Tetragonal Ti2Nb2IrCu from first principles

Ti2Nb2IrCu was modelled from Ti4IrCu (P4/mmm) by making a 1 + 1 superlattice of Ti and Zr (100) planes, then replacing Zr by Nb.

Our DFT code relaxed the cell in r2SCAN, with our DFT code's soft PAW datasets, plane waves to 500 eV, Gaussian smearing of 0.1 eV. A copy was also relaxed with the hybrid HSE06 (our DFT code), PBEsol (our DFT code) and the machine-learned potential PET-MAD-S 1.6.

Computing times, on virtual CPUs of a shared AMD EPYC server
Method | k-points | One run
r2SCAN (our DFT code) | 12×12×4 | 50 s on 1 CPU
PBEsol (our DFT code) | 12×12×4 | 31 s on 1 CPU
r2SCAN-L (VASP) | 12×12×4 | not given
r2SCAN+SOC (our DFT code) | 12×12×4 | 93 s on 1 CPU
HSE06 (our DFT code) | 10×10×3 | 36 s on 4 CPUs
PET-MAD-S 1.6 | n/a | under 1 s on 1 CPU
One run is the wall time to compute the 6-atom cell from scratch, at fixed geometry with those k-points, plus any analysis of its bands, orbitals and charges, which differs between methods.

HSE06 tends to make a metal's bands too wide and its moments too large, so a GGA is often nearer to measurement. The density of states is a broadened average over interpolated bands, and can be 20% or more from the value at the Fermi level itself.

data_Ti2Nb2IrCu
_symmetry_space_group_name_H-M 'P4/mmm'
_symmetry_Int_Tables_number 123
_cell_length_a 3.099
_cell_length_b 3.099
_cell_length_c 9.884
_cell_angle_alpha 90
_cell_angle_beta 90
_cell_angle_gamma 90
loop_
_atom_site_label
_atom_site_fract_x
_atom_site_fract_y
_atom_site_fract_z
Nb1 0 0 0.3388
Ti1 0.5 0.5 0.1586
Cu1 0.5 0.5 0.5
Ir1 0 0 0

At 0 K, PBEsol finds it unstable against strain, though HSE06 finds no imaginary vibration at the zone centre.

Method | Formation energy (eV/atom) | Volume per atom (Å³) | Density of states at E_F (states/eV per atom) | Highest phonon at Γ (cm⁻¹)
r2SCAN | −0.283 | 15.82 | 0.88 | n/a
HSE06 | −0.306 | 15.75 | 0.61 | 336
PBEsol | −0.241 | 15.46 | 0.93 | 296
PET-MAD-S 1.6 | −0.303 | 15.87 | n/a | 301

It has no band gap in r2SCAN, and the states at the Fermi level are mainly Nb d and Ti d. It has none in HSE06 either.